Relaxed structures: Mg2CdZnO4

Biaxial strain was applied to Mg2CdZnO4 in the (001) plane. Positive strain is tensile. Indices refer to the conventional cell of the ordered crystal (P-4m2). The atoms and the rest of the lattice relaxed, so that the only stress is the imposed one.

Mg2CdZnO4 (P-4m2), relaxed in SCAN (VASP):
{"group": "P-4m2", "cell": {"a": 3.308, "c": 9.328}, "sites": [["Cd", "1a", 0, 0, 0], ["Mg", "2f", 0.5, 0.5, 0.2684], ["O", "2g", 0, 0.5, 0.1541], ["O", "2g", 0, 0.5, 0.6174], ["Zn", "1d", 0, 0, 0.5]]}

Mg2CdZnO4 (P-4m2), relaxed in rMS-RPBEl (VASP):
{"group": "P-4m2", "cell": {"a": 3.356, "c": 9.483}, "sites": [["Cd", "1a", 0, 0, 0], ["Mg", "2f", 0.5, 0.5, 0.2676], ["O", "2g", 0, 0.5, 0.153], ["O", "2g", 0, 0.5, 0.6179], ["Zn", "1d", 0, 0, 0.5]]}

Mg2CdZnO4 (P-4m2), relaxed in LDA (SIESTA):
{"group": "P-4m2", "cell": {"a": 3.299, "c": 9.179}, "sites": [["Cd", "1a", 0, 0, 0], ["Mg", "2f", 0.5, 0.5, 0.2683], ["O", "2g", 0, 0.5, 0.1522], ["O", "2g", 0, 0.5, 0.6159], ["Zn", "1d", 0, 0, 0.5]]}

Mg2CdZnO4 (P-4m2), +1% biaxial strain in the (001) plane, relaxed in r2SCAN (VASP):
{"group": "P-4m2", "cell": {"a": 3.341, "c": 9.243}, "sites": [["Cd", "1a", 0, 0, 0], ["Mg", "2f", 0.5, 0.5, 0.2689], ["O", "2g", 0, 0.5, 0.1546], ["O", "2g", 0, 0.5, 0.6172], ["Zn", "1d", 0, 0, 0.5]]}

Mg2CdZnO4 (P-4m2), +1% biaxial strain in the (001) plane, relaxed in PBEsol (Quantum ESPRESSO):
{"group": "P-4m2", "cell": {"a": 3.351, "c": 9.172}, "sites": [["Cd", "1a", 0, 0, 0], ["Mg", "2f", 0.5, 0.5, 0.2684], ["O", "2g", 0, 0.5, 0.1533], ["O", "2g", 0, 0.5, 0.6165], ["Zn", "1d", 0, 0, 0.5]]}

Mg2CdZnO4 (P-4m2), +1% biaxial strain in the (001) plane, relaxed in SCAN (VASP):
{"group": "P-4m2", "cell": {"a": 3.341, "c": 9.176}, "sites": [["Cd", "1a", 0, 0, 0], ["Mg", "2f", 0.5, 0.5, 0.269], ["O", "2g", 0, 0.5, 0.1548], ["O", "2g", 0, 0.5, 0.6171], ["Zn", "1d", 0, 0, 0.5]]}

Mg2CdZnO4 (P-4m2), +1% biaxial strain in the (001) plane, relaxed in rMS-RPBEl (VASP):
{"group": "P-4m2", "cell": {"a": 3.389, "c": 9.341}, "sites": [["Cd", "1a", 0, 0, 0], ["Mg", "2f", 0.5, 0.5, 0.2682], ["O", "2g", 0, 0.5, 0.1536], ["O", "2g", 0, 0.5, 0.6175], ["Zn", "1d", 0, 0, 0.5]]}

Mg2CdZnO4 (P-4m2), +1% biaxial strain in the (001) plane, relaxed in LDA (SIESTA):
{"group": "P-4m2", "cell": {"a": 3.331, "c": 9.021}, "sites": [["Cd", "1a", 0, 0, 0], ["Mg", "2f", 0.5, 0.5, 0.269], ["O", "2g", 0, 0.5, 0.153], ["O", "2g", 0, 0.5, 0.6155], ["Zn", "1d", 0, 0, 0.5]]}

Mg2CdZnO4 (P-4m2), +2% biaxial strain in the (001) plane, relaxed in r2SCAN (VASP):
{"group": "P-4m2", "cell": {"a": 3.374, "c": 9.084}, "sites": [["Cd", "1a", 0, 0, 0], ["Mg", "2f", 0.5, 0.5, 0.2696], ["O", "2g", 0, 0.5, 0.1554], ["O", "2g", 0, 0.5, 0.6168], ["Zn", "1d", 0, 0, 0.5]]}

Mg2CdZnO4 (P-4m2), +2% biaxial strain in the (001) plane, relaxed in PBEsol (Quantum ESPRESSO):
{"group": "P-4m2", "cell": {"a": 3.384, "c": 9.012}, "sites": [["Cd", "1a", 0, 0, 0], ["Mg", "2f", 0.5, 0.5, 0.2691], ["O", "2g", 0, 0.5, 0.154], ["O", "2g", 0, 0.5, 0.6161], ["Zn", "1d", 0, 0, 0.5]]}

Mg2CdZnO4 (P-4m2), +2% biaxial strain in the (001) plane, relaxed in SCAN (VASP):
{"group": "P-4m2", "cell": {"a": 3.374, "c": 9.022}, "sites": [["Cd", "1a", 0, 0, 0], ["Mg", "2f", 0.5, 0.5, 0.2698], ["O", "2g", 0, 0.5, 0.1556], ["O", "2g", 0, 0.5, 0.6167], ["Zn", "1d", 0, 0, 0.5]]}

Mg2CdZnO4 (P-4m2), +2% biaxial strain in the (001) plane, relaxed in rMS-RPBEl (VASP):
{"group": "P-4m2", "cell": {"a": 3.423, "c": 9.179}, "sites": [["Cd", "1a", 0, 0, 0], ["Mg", "2f", 0.5, 0.5, 0.269], ["O", "2g", 0, 0.5, 0.1544], ["O", "2g", 0, 0.5, 0.6171], ["Zn", "1d", 0, 0, 0.5]]}

Mg2CdZnO4 (P-4m2), +2% biaxial strain in the (001) plane, relaxed in LDA (SIESTA):
{"group": "P-4m2", "cell": {"a": 3.364, "c": 8.85}, "sites": [["Cd", "1a", 0, 0, 0], ["Mg", "2f", 0.5, 0.5, 0.2698], ["O", "2g", 0, 0.5, 0.1538], ["O", "2g", 0, 0.5, 0.615], ["Zn", "1d", 0, 0, 0.5]]}

Mg2CdZnO4 (P-4m2), +3% biaxial strain in the (001) plane, relaxed in r2SCAN (VASP):
{"group": "P-4m2", "cell": {"a": 3.407, "c": 8.925}, "sites": [["Cd", "1a", 0, 0, 0], ["Mg", "2f", 0.5, 0.5, 0.2704], ["O", "2g", 0, 0.5, 0.1562], ["O", "2g", 0, 0.5, 0.6163], ["Zn", "1d", 0, 0, 0.5]]}

Mg2CdZnO4 (P-4m2), +3% biaxial strain in the (001) plane, relaxed in PBEsol (Quantum ESPRESSO):
{"group": "P-4m2", "cell": {"a": 3.417, "c": 8.845}, "sites": [["Cd", "1a", 0, 0, 0], ["Mg", "2f", 0.5, 0.5, 0.2699], ["O", "2g", 0, 0.5, 0.1549], ["O", "2g", 0, 0.5, 0.6157], ["Zn", "1d", 0, 0, 0.5]]}

Mg2CdZnO4 (P-4m2), +3% biaxial strain in the (001) plane, relaxed in SCAN (VASP):
{"group": "P-4m2", "cell": {"a": 3.408, "c": 8.861}, "sites": [["Cd", "1a", 0, 0, 0], ["Mg", "2f", 0.5, 0.5, 0.2706], ["O", "2g", 0, 0.5, 0.1565], ["O", "2g", 0, 0.5, 0.6162], ["Zn", "1d", 0, 0, 0.5]]}

Mg2CdZnO4 (P-4m2), +3% biaxial strain in the (001) plane, relaxed in rMS-RPBEl (VASP):
{"group": "P-4m2", "cell": {"a": 3.456, "c": 9.029}, "sites": [["Cd", "1a", 0, 0, 0], ["Mg", "2f", 0.5, 0.5, 0.2698], ["O", "2g", 0, 0.5, 0.1552], ["O", "2g", 0, 0.5, 0.6166], ["Zn", "1d", 0, 0, 0.5]]}

Mg2CdZnO4 (P-4m2), +3% biaxial strain in the (001) plane, relaxed in LDA (SIESTA):
{"group": "P-4m2", "cell": {"a": 3.397, "c": 8.669}, "sites": [["Cd", "1a", 0, 0, 0], ["Mg", "2f", 0.5, 0.5, 0.2707], ["O", "2g", 0, 0.5, 0.1548], ["O", "2g", 0, 0.5, 0.6145], ["Zn", "1d", 0, 0, 0.5]]}

Mg2CdZnO4 (P-4m2), +3% biaxial strain in the (001) plane, other dimensions held, relaxed in r2SCAN (VASP):
{"group": "P-4m2", "cell": {"a": 3.407, "c": 9.392}, "sites": [["Cd", "1a", 0, 0, 0], ["Mg", "2f", 0.5, 0.5, 0.2687], ["O", "2g", 0, 0.5, 0.1538], ["O", "2g", 0, 0.5, 0.6169], ["Zn", "1d", 0, 0, 0.5]]}

Mg2CdZnO4 (P-4m2), +3% biaxial strain in the (001) plane, other dimensions held, relaxed in PBEsol (Quantum ESPRESSO):
{"group": "P-4m2", "cell": {"a": 3.417, "c": 9.325}, "sites": [["Cd", "1a", 0, 0, 0], ["Mg", "2f", 0.5, 0.5, 0.2682], ["O", "2g", 0, 0.5, 0.1524], ["O", "2g", 0, 0.5, 0.6162], ["Zn", "1d", 0, 0, 0.5]]}

Mg2CdZnO4 (P-4m2), +3% biaxial strain in the (001) plane, other dimensions held, relaxed in SCAN (VASP):
{"group": "P-4m2", "cell": {"a": 3.408, "c": 9.327}, "sites": [["Cd", "1a", 0, 0, 0], ["Mg", "2f", 0.5, 0.5, 0.2689], ["O", "2g", 0, 0.5, 0.1541], ["O", "2g", 0, 0.5, 0.6167], ["Zn", "1d", 0, 0, 0.5]]}

Mg2CdZnO4 (P-4m2), +3% biaxial strain in the (001) plane, other dimensions held, relaxed in rMS-RPBEl (VASP):
{"group": "P-4m2", "cell": {"a": 3.456, "c": 9.484}, "sites": [["Cd", "1a", 0, 0, 0], ["Mg", "2f", 0.5, 0.5, 0.2682], ["O", "2g", 0, 0.5, 0.153], ["O", "2g", 0, 0.5, 0.6173], ["Zn", "1d", 0, 0, 0.5]]}

Mg2CdZnO4 (P-4m2), +3% biaxial strain in the (001) plane, other dimensions held, relaxed in LDA (SIESTA):
{"group": "P-4m2", "cell": {"a": 3.397, "c": 9.184}, "sites": [["Cd", "1a", 0, 0, 0], ["Mg", "2f", 0.5, 0.5, 0.2688], ["O", "2g", 0, 0.5, 0.1519], ["O", "2g", 0, 0.5, 0.6149], ["Zn", "1d", 0, 0, 0.5]]}
